Relaxed structures: AgGaO2

Films of AgGaO2 with (10-10) faces were cut to different thicknesses. Each has the bulk's composition, and bare surfaces. The in-plane lattice was held at the bulk's, and all atoms relaxed.

The (10-10) surface of AgGaO2 (R-3m), 3.5 Å film, relaxed in PBEsol (Quantum ESPRESSO):
16
Lattice="18.5569 0 0 0 2.986 0 0 0 15.5876" pbc="T T F"
O 4.228 1.493 6.517
O 8.164 1.493 6.511
Ga 15.364 1.493 6.506
Ag 6.215 1.493 6.596
Ga 3.283 0 7.434
O 14.394 0 7.395
O 2.033 1.493 7.537
Ag 12.31 0 7.741
Ag 0.062 1.493 7.847
O 10.338 0 8.05
Ga 9.088 1.493 8.154
O 16.534 1.493 8.192
Ag 6.157 0 8.991
O 4.207 0 9.077
O 8.144 0 9.071
Ga 15.564 0 9.082

The (10-10) surface of AgGaO2 (R-3m), 4.3 Å film, relaxed in PBEsol (Quantum ESPRESSO):
20
Lattice="18.5569 0 0 0 2.986 0 0 0 16.4501" pbc="T T F"
Ga 15.616 1.493 6.498
O 4.149 1.493 6.603
O 8.167 1.493 6.617
Ag 6.233 1.493 6.654
O 14.45 0 7.147
Ga 3.36 0 7.449
O 10.323 0 7.4
Ag 12.312 0 7.36
O 2.1 1.493 8.116
Ag 0 1.493 8.225
Ga 9.278 1.493 8.225
O 16.457 1.493 8.334
O 8.233 0 9.05
Ga 15.197 0 9.001
Ag 6.245 0 9.09
O 4.107 0 9.303
O 10.39 1.493 9.834
Ag 12.324 1.493 9.796
O 14.408 1.493 9.848
Ga 2.941 1.493 9.952

The (10-10) surface of AgGaO2 (R-3m), 5.2 Å film, relaxed in PBEsol (Quantum ESPRESSO):
24
Lattice="18.5569 0 0 0 2.986 0 0 0 17.3127" pbc="T T F"
O 7.981 1.493 5.67
Ag 6.015 1.493 6.112
O 3.977 1.493 6.455
O 14.442 0 6.998
Ga 8.861 1.493 7.173
Ag 12.333 0 7.269
Ga 3.295 0 7.389
O 10.283 0 7.513
Ga 14.978 1.493 7.903
O 2.107 1.493 8.114
O 8.14 0 8.504
Ag 0.091 1.493 8.522
Ag 6.094 0 8.791
O 16.603 1.493 8.809
O 4.078 0 9.199
Ga 9.765 0 9.41
O 14.46 1.493 9.799
Ga 2.89 1.493 9.923
Ag 12.41 1.493 10.044
Ga 15.882 0 10.139
O 10.3 1.493 10.315
O 2.208 0 10.858
Ag 0.171 0 11.2
O 16.762 0 11.643
